Crystal record: BaZrO2Se (I4mm)

This crystal was modelled from BaHfO2Te (I4mm; itself made from La2O2Te by substitution) by replacing Te by Se, then replacing Hf by Zr.

Method
PBE: plane-wave DFT (VASP), gave the structure
HSE06@PBE: hybrid DFT (GPAW), at the PBE geometry
SevenNet-0: machine-learned potential, relaxed for itself
r2SCAN: meta-GGA DFT (VASP), at the PBE geometry

Computing times, on virtual CPUs of a shared server
Method | k-points | One run
PBE (VASP) | 10×10×10 | not given
r2SCAN (VASP) | 10×10×10 | not given
HSE06@PBE (GPAW) | 6×6×6 | 15 min on 6 CPUs
SevenNet-0 | n/a | under 1 s on 1 CPU
One run is the wall time to compute the 5-atom cell from scratch, at fixed geometry with those k-points, plus any analysis of its bands, orbitals and charges, which differs between methods.

A machine-learned potential finds that this structure, once disturbed, distorts and gains at least 133 meV per atom. In PBE, the conduction edge lies off the points of symmetry and was only roughly located, which at times puts the electron mass 10% or more off. In PBE, the valence edge lies off the points of symmetry and was only roughly located, which at times puts the hole mass 10% or more off.

Properties
Band gap (eV): PBE gives 1.03, HSE06@PBE gives 2.10, r2SCAN gives 1.35
Formation energy (eV/atom): PBE gives −2.547, SevenNet-0 gives −2.534
Volume per atom (Å³): PBE gives 19.30, SevenNet-0 gives 19.29
Harmonic-mean electron mass (m_e): PBE gives 0.895, r2SCAN gives 0.926
Harmonic-mean hole mass (m_e): PBE gives 0.61, r2SCAN gives 0.64

In PBE the gap is indirect; the valence edge is mainly Se p; the conduction edge is mainly Zr d.

Stability
At 0 K, SevenNet-0 finds it unstable against strain.

Structure
data_BaZrO2Se
_symmetry_space_group_name_H-M 'I4mm'
_symmetry_Int_Tables_number 107
_cell_length_a 3.811
_cell_length_b 3.811
_cell_length_c 13.286
_cell_angle_alpha 90
_cell_angle_beta 90
_cell_angle_gamma 90
loop_
_atom_site_label
_atom_site_fract_x
_atom_site_fract_y
_atom_site_fract_z
O1 0 0.5 0.2737
Se1 0 0 0.9782
Ba1 0 0 0.6366
Zr1 0 0 0.3378

Ba has 4 O at 2.64 and 4 Se at 3.42 Å; Zr has 4 O at 2.09 and 4 Se at 3.28 Å.